Relaxed structures from a DFT study of Au on Ge's site in GeSi (F-43m); ordered model

They can include metastable forms, forms that only their symmetry keeps from distorting, and reference structures, such as a clean host or a free molecule. Many lattices were held, and may come from another functional.

A supercell with the defect (1 Au, 31 Ge and 32 Si atoms, charge -1), relaxed in r2SCAN:
64
Lattice="0 11.1066 0 -11.1066 0 0 0 0 11.1066" pbc="T T T"
Ge -5.553 0 -0.001
Au 0 0 -0.001
Ge -8.378 2.754 0.027
Ge -5.553 5.553 -0.001
Ge 0 5.553 -0.001
Ge -2.729 8.352 0.027
Si -9.836 1.42 1.42
Si -4.125 1.371 1.371
Si -6.941 4.15 1.38
Si -1.393 4.168 1.392
Si -9.714 6.938 1.392
Si -4.166 6.956 1.38
Si -6.982 9.735 1.371
Si -1.271 9.686 1.42
Ge -8.377 0.028 2.755
Ge -5.539 2.757 2.757
Ge 0 2.828 2.827
Ge -8.318 5.547 2.772
Ge -2.789 5.559 2.773
Ge -5.568 8.349 2.757
Ge 0 8.278 2.827
Ge -2.729 11.078 2.754
Si -4.166 9.726 4.15
Si -6.941 1.38 4.15
Si -1.393 1.392 4.168
Si -9.71 4.188 4.188
Si -4.171 4.158 4.157
Si -6.935 6.948 4.157
Si -1.397 6.918 4.188
Si -9.714 9.714 4.167
Ge -8.318 2.773 5.547
Ge -2.789 8.333 5.547
Ge -5.553 0 5.553
Ge 0 0 5.553
Ge -2.789 2.773 5.558
Ge -5.553 5.553 5.552
Ge 0 5.553 5.552
Ge -8.318 8.333 5.558
Si -9.714 1.392 6.938
Si -6.935 4.158 6.948
Si -1.397 4.188 6.917
Si -9.71 6.918 6.917
Si -4.171 6.948 6.948
Si -1.393 9.714 6.938
Si -4.166 1.38 6.955
Si -6.941 9.726 6.955
Ge -5.568 2.757 8.348
Ge 0 2.828 8.278
Ge -2.789 5.547 8.332
Ge -8.318 5.559 8.332
Ge -5.539 8.349 8.348
Ge 0 8.278 8.278
Ge -2.73 0.028 8.351
Ge -8.377 11.078 8.351
Si -6.982 1.371 9.734
Si -1.271 1.42 9.685
Si -9.714 4.168 9.713
Si -4.166 4.15 9.725
Si -1.393 6.938 9.713
Si -6.941 6.956 9.725
Si -9.836 9.686 9.685
Si -4.125 9.735 9.734
Ge -2.729 2.755 11.077
Ge -8.377 8.351 11.077

A supercell with the defect (1 Au, 107 Ge and 108 Si atoms, charge -1), relaxed in r2SCAN:
216
Lattice="0 16.6599 0 -16.6599 0 0 0 0 16.6599" pbc="T T T"
Ge -5.524 -0.001 0.001
Ge -13.931 2.775 0.035
Ge -8.33 2.768 0
Ge -5.537 5.538 0
Ge -16.657 5.557 0
Ge -11.106 5.554 0.004
Ge -13.879 8.331 -0.001
Ge -8.33 8.329 0.002
Ge -2.78 8.331 0
Ge -5.556 11.106 0.006
Ge -0.002 11.106 -0.002
Ge -8.33 13.893 -0.001
Ge -2.733 13.885 0.044
Au -16.646 16.629 0.031
Si -9.731 1.383 1.383
Si -4.106 1.366 1.383
Si -15.419 1.471 1.404
Si -6.93 4.15 1.387
Si -12.504 4.168 1.381
Si -1.384 4.178 1.405
Si -15.27 6.944 1.39
Si -9.713 6.937 1.386
Si -4.173 6.947 1.39
Si -12.492 9.719 1.388
Si -6.952 9.723 1.386
Si -1.391 9.718 1.39
Si -15.283 12.498 1.393
Si -9.734 12.511 1.384
Si -4.159 12.49 1.384
Si -1.294 15.228 1.432
Si -12.561 15.293 1.367
Si -6.93 15.274 1.385
Ge -13.965 0.035 2.737
Ge -8.33 0.001 2.767
Ge -11.121 2.775 2.77
Ge -5.521 2.759 2.759
Ge -8.325 5.543 2.771
Ge -13.88 5.559 2.781
Ge -2.783 5.564 2.777
Ge -11.099 8.331 2.774
Ge -5.565 8.333 2.776
Ge 0 8.332 2.777
Ge -13.884 11.108 2.771
Ge -8.34 11.119 2.771
Ge -2.782 11.1 2.783
Ge -0.017 13.819 2.841
Ge -11.144 13.905 2.755
Ge -5.541 13.885 2.775
Ge -2.733 16.616 2.775
Ge 0 2.853 2.855
Si -12.527 1.387 4.146
Si -9.734 15.276 4.148
Si -6.93 1.384 4.153
Si -1.392 1.392 4.168
Si -15.267 4.214 4.215
Si -9.722 4.158 4.158
Si -4.163 4.162 4.163
Si -12.49 6.946 4.164
Si -6.946 6.937 4.164
Si -1.391 6.947 4.169
Si -15.272 9.719 4.166
Si -9.717 9.723 4.163
Si -4.174 9.715 4.165
Si -12.501 12.5 4.16
Si -6.944 12.502 4.158
Si -1.397 12.45 4.209
Si -15.283 15.267 4.162
Si -4.159 15.276 4.17
Ge -11.119 0.005 5.54
Ge -8.323 2.773 5.54
Ge -11.103 5.552 5.549
Ge -11.108 11.112 5.548
Ge -5.56 11.11 5.55
Ge -8.34 13.889 5.541
Ge -0.002 0.002 5.554
Ge -13.882 2.784 5.56
Ge -2.78 2.774 5.558
Ge -5.554 5.55 5.551
Ge -0.004 5.583 5.582
Ge -13.88 8.332 5.551
Ge -8.33 8.331 5.552
Ge -2.782 8.331 5.555
Ge -0.002 11.081 5.579
Ge -13.884 13.889 5.552
Ge -2.782 13.877 5.559
Ge -5.556 16.654 5.554
Si -15.271 1.388 6.942
Si -9.716 1.388 6.931
Si -4.173 1.387 6.944
Si -12.487 4.165 6.945
Si -6.945 4.162 6.939
Si -1.391 4.166 6.945
Si -9.719 6.941 6.941
Si -4.167 6.938 6.941
Si -12.494 9.721 6.939
Si -6.942 9.718 6.942
Si -15.272 12.494 6.941
Si -9.717 12.497 6.937
Si -4.174 12.495 6.945
Si -12.492 15.272 6.941
Si -6.952 15.274 6.937
Si -1.391 15.27 6.942
Si -15.269 6.956 6.954
Si -1.392 9.705 6.955
Ge -13.879 0.001 8.329
Ge -2.78 0 8.328
Ge -11.094 2.777 8.327
Ge -5.56 2.774 8.334
Ge 0.001 2.777 8.329
Ge -13.878 5.555 8.327
Ge -8.329 5.552 8.33
Ge -2.779 5.551 8.333
Ge -11.107 8.331 8.329
Ge -5.552 8.33 8.33
Ge -0.002 8.328 8.332
Ge -13.88 11.109 8.328
Ge -8.33 11.108 8.329
Ge -2.782 11.105 8.329
Ge -11.099 13.885 8.329
Ge -5.565 13.884 8.327
Ge 0 13.883 8.328
Ge -8.33 16.658 8.331
Si -12.485 1.388 9.712
Si -6.941 1.387 9.731
Si -1.388 1.386 9.716
Si -15.268 4.167 9.713
Si -9.711 4.162 9.724
Si -4.169 4.161 9.72
Si -12.492 6.939 9.721
Si -6.941 6.94 9.72
Si -1.39 6.948 9.711
Si -15.269 9.706 9.704
Si -9.719 9.719 9.719
Si -4.167 9.718 9.722
Si -12.49 12.496 9.714
Si -6.946 12.496 9.723
Si -1.391 12.491 9.713
Si -15.27 15.27 9.715
Si -9.713 15.274 9.723
Si -4.173 15.27 9.713
Ge -16.657 0 11.103
Ge -5.537 0 11.122
Ge -13.874 2.778 11.093
Ge -8.331 2.771 11.122
Ge -2.772 2.778 11.106
Ge -5.554 5.549 11.111
Ge -16.653 5.574 11.086
Ge -11.103 5.55 11.109
Ge -13.878 8.332 11.105
Ge -8.329 8.33 11.108
Ge -2.779 8.327 11.108
Ge -11.103 11.11 11.108
Ge -5.554 11.109 11.11
Ge -0.004 11.078 11.076
Ge -13.88 13.879 11.101
Ge -8.325 13.889 11.117
Ge -2.783 13.883 11.096
Ge -11.106 16.656 11.106
Si -15.267 12.445 12.446
Si -15.26 1.395 12.479
Si -9.73 1.385 12.509
Si -4.128 1.379 12.519
Si -12.495 4.163 12.497
Si -6.931 4.154 12.506
Si -1.387 4.202 12.458
Si -15.268 6.947 12.492
Si -9.711 6.936 12.498
Si -4.169 6.94 12.498
Si -12.487 9.715 12.495
Si -6.945 9.721 12.498
Si -1.391 9.715 12.494
Si -9.722 12.502 12.502
Si -4.163 12.496 12.498
Si -12.504 15.279 12.491
Si -6.93 15.273 12.51
Si -1.384 15.255 12.482
Ge -16.635 2.841 13.819
Ge 0 13.804 13.807
Ge -8.33 0 13.891
Ge -2.687 0.014 13.924
Ge -11.138 2.759 13.901
Ge -5.531 2.766 13.894
Ge -8.331 5.538 13.889
Ge -13.874 5.566 13.881
Ge -2.772 5.553 13.882
Ge -11.094 8.333 13.883
Ge -5.56 8.326 13.885
Ge 0.001 8.33 13.882
Ge -13.882 11.1 13.876
Ge -8.323 11.12 13.887
Ge -2.78 11.102 13.886
Ge -11.121 13.89 13.884
Ge -5.521 13.901 13.901
Ge -13.931 16.625 13.885
Si -1.204 1.419 15.241
Si -15.419 15.256 15.189
Si -12.557 1.376 15.284
Si -6.93 1.38 15.28
Si -4.128 4.141 15.281
Si -15.26 4.181 15.265
Si -9.73 4.151 15.275
Si -12.485 6.948 15.272
Si -6.941 6.929 15.273
Si -1.388 6.944 15.274
Si -15.271 9.717 15.272
Si -9.716 9.728 15.272
Si -4.173 9.716 15.272
Si -12.528 12.514 15.273
Si -6.93 12.507 15.276
Si -1.392 12.491 15.268
Si -9.731 15.277 15.276
Si -4.106 15.277 15.294
Ge -2.688 2.736 16.646
Ge -13.965 13.923 16.625
Ge -11.135 0.004 16.656
Ge -11.119 11.12 16.655

A supercell with the defect (1 Au, 31 Ge and 32 Si atoms, charge -1), relaxed in HSE06 with r2SCAN's correction to the forces for the k-mesh:
64
Lattice="0 11.0927 0 -11.0927 0 0 0 0 11.0927" pbc="T T T"
Ge -5.545 0 0
Ge -8.371 2.75 0.028
Ge -11.091 5.548 0
Ge -2.72 8.343 0.031
Si -9.836 1.424 1.43
Si -4.116 1.366 1.369
Si -6.933 4.141 1.379
Si -1.393 4.164 1.391
Si -9.7 6.926 1.392
Si -4.163 6.948 1.38
Si -6.978 9.724 1.369
Si -1.258 9.661 1.433
Ge -8.371 0.031 2.748
Ge -5.528 2.753 2.75
Ge -0.007 2.832 2.83
Ge -8.304 5.54 2.769
Ge -2.787 5.553 2.769
Ge -11.085 8.259 2.834
Ge -5.564 8.341 2.751
Ge -2.72 11.062 2.751
Si -6.932 1.377 4.143
Si -4.163 9.712 4.145
Si -1.393 1.389 4.167
Si -9.697 4.183 4.184
Si -4.168 4.151 4.154
Si -6.926 6.938 4.155
Si -1.398 6.905 4.188
Si -9.699 9.7 4.167
Ge -11.092 0 5.545
Ge -5.546 0.002 5.546
Ge -8.304 2.771 5.537
Ge -11.091 5.547 5.546
Ge -5.545 5.547 5.546
Ge -2.787 8.323 5.54
Ge -2.787 2.77 5.552
Ge -8.304 8.324 5.553
Si -9.7 1.39 6.927
Si -6.928 4.152 6.94
Si -1.399 4.186 6.907
Si -9.696 6.908 6.909
Si -4.167 6.939 6.942
Si -1.393 9.701 6.929
Si -4.162 1.377 6.951
Si -6.932 9.713 6.951
Ge -2.721 0.032 8.341
Ge -11.083 2.838 8.254
Ge -5.563 2.754 8.339
Ge -2.787 5.541 8.323
Ge -8.304 5.556 8.322
Ge -5.527 8.342 8.34
Ge -0.007 8.262 8.261
Ge -8.371 11.064 8.342
Si -6.976 1.368 9.725
Si -1.26 1.434 9.659
Si -4.162 4.142 9.716
Si -9.7 4.166 9.702
Si -1.393 6.926 9.704
Si -6.932 6.95 9.716
Si -9.835 9.663 9.669
Si -4.116 9.724 9.726
Au -0.006 0.003 11.089
Ge -2.721 2.752 11.061
Ge -5.546 5.547 11.091
Ge -8.371 8.344 11.062

A supercell with the defect (1 Au, 31 Ge and 32 Si atoms, charge -1), relaxed in PBEsol with r2SCAN's correction to the forces for the k-mesh:
64
Lattice="0 11.1205 0 -11.1205 0 0 0 0 11.1205" pbc="T T T"
Ge -11.111 5.556 0.005
Ge -5.571 5.573 0
Ge -8.297 8.32 0.028
Ge -2.754 8.363 0.029
Ge -5.552 11.117 0.004
Si -9.632 1.193 1.292
Si -1.399 4.123 1.343
Si -4.145 1.388 1.378
Si -6.953 4.16 1.384
Si -9.727 6.944 1.409
Si -4.145 6.933 1.394
Si -6.894 9.696 1.425
Si -1.305 9.734 1.388
Ge -11.116 2.656 2.647
Ge -5.563 2.764 2.769
Ge -8.34 5.542 2.78
Ge -2.752 5.536 2.774
Ge -5.512 8.315 2.805
Ge -0.018 8.321 2.799
Ge -8.297 11.092 2.802
Ge -2.754 11.092 2.759
Si -9.748 4.119 4.122
Si -6.945 1.384 4.184
Si -1.379 1.371 4.153
Si -4.172 4.163 4.155
Si -6.945 6.942 4.179
Si -1.378 6.934 4.186
Si -9.727 9.711 4.177
Si -4.146 9.726 4.188
Ge -5.571 0 5.547
Ge -2.772 2.789 5.534
Ge -8.375 2.759 5.555
Ge -5.557 5.558 5.562
Ge 0 5.561 5.559
Ge -8.34 8.34 5.578
Ge -2.751 8.346 5.584
Ge -11.111 11.116 5.565
Si -4.21 1.412 6.901
Si -7 4.19 6.931
Si -1.39 4.193 6.928
Si -9.766 1.397 6.989
Si -9.748 6.999 7.001
Si -4.171 6.965 6.958
Si -6.952 9.736 6.96
Si -1.399 9.777 6.997
Ge -2.859 0.072 8.296
Ge -5.575 2.824 8.297
Ge -0.092 2.785 8.335
Ge -2.772 5.587 8.332
Ge -8.342 0.014 8.366
Ge -8.375 5.565 8.362
Ge -5.563 8.351 8.357
Ge -11.115 8.473 8.464
Si -6.915 1.406 9.714
Si -1.477 1.403 9.716
Si -9.766 4.131 9.724
Si -4.209 4.219 9.709
Si -6.945 6.937 9.737
Si -1.378 6.968 9.75
Si -4.145 9.742 9.733
Si -9.631 9.83 9.926
Ge -2.858 2.824 11.048
Au -0.112 0.065 11.055
Ge -8.342 2.753 11.107

A supercell with the defect (1 Au, 31 Ge and 32 Si atoms, charge -1), relaxed in PBEsol with r2SCAN's correction to the forces for the k-mesh:
64
Lattice="0 11.1205 0 -11.1205 0 0 0 0 11.1205" pbc="T T T"
Ge -5.56 0.001 -0.001
Au 0.001 0.001 -0.001
Ge -8.387 2.757 0.029
Ge -5.56 5.561 -0.001
Ge 0.001 5.561 -0.001
Ge -2.732 8.365 0.029
Si -9.849 1.411 1.412
Si -4.13 1.373 1.374
Si -6.95 4.155 1.382
Si -1.394 4.17 1.394
Si -9.728 6.95 1.394
Si -4.172 6.964 1.382
Si -6.991 9.747 1.374
Si -1.273 9.708 1.412
Ge -8.387 0.031 2.755
Ge -11.114 2.829 2.828
Ge -5.546 2.76 2.759
Ge -8.327 5.556 2.775
Ge -2.792 5.565 2.775
Ge -0.005 8.293 2.828
Ge -5.573 8.361 2.759
Ge -2.732 11.091 2.755
Si -6.95 1.381 4.156
Si -1.394 1.393 4.171
Si -9.72 4.194 4.195
Si -4.178 4.162 4.163
Si -1.402 6.926 4.195
Si -6.944 6.957 4.163
Si -9.728 9.726 4.171
Si -4.172 9.739 4.156
Ge -5.56 0.001 5.56
Ge 0.001 0.001 5.56
Ge -8.327 2.776 5.555
Ge -2.792 2.776 5.564
Ge -5.56 5.561 5.56
Ge 0.001 5.561 5.56
Ge -8.327 8.345 5.564
Ge -2.792 8.345 5.555
Si -1.402 4.194 6.927
Si -9.72 6.926 6.927
Si -9.728 1.393 6.951
Si -4.172 1.381 6.965
Si -6.944 4.162 6.959
Si -4.178 6.957 6.959
Si -6.95 9.739 6.965
Si -1.394 9.726 6.951
Ge -0.005 2.829 8.291
Ge -8.327 5.565 8.344
Ge -2.792 5.556 8.344
Ge -11.114 8.293 8.291
Ge -2.732 0.031 8.364
Ge -5.573 2.76 8.36
Ge -5.546 8.361 8.36
Ge -8.387 11.091 8.364
Si -6.991 1.373 9.748
Si -1.273 1.411 9.709
Si -9.728 4.17 9.728
Si -4.172 4.155 9.74
Si -1.394 6.95 9.728
Si -6.95 6.964 9.74
Si -9.849 9.708 9.709
Si -4.13 9.747 9.748
Ge -2.732 2.757 11.09
Ge -8.387 8.365 11.09
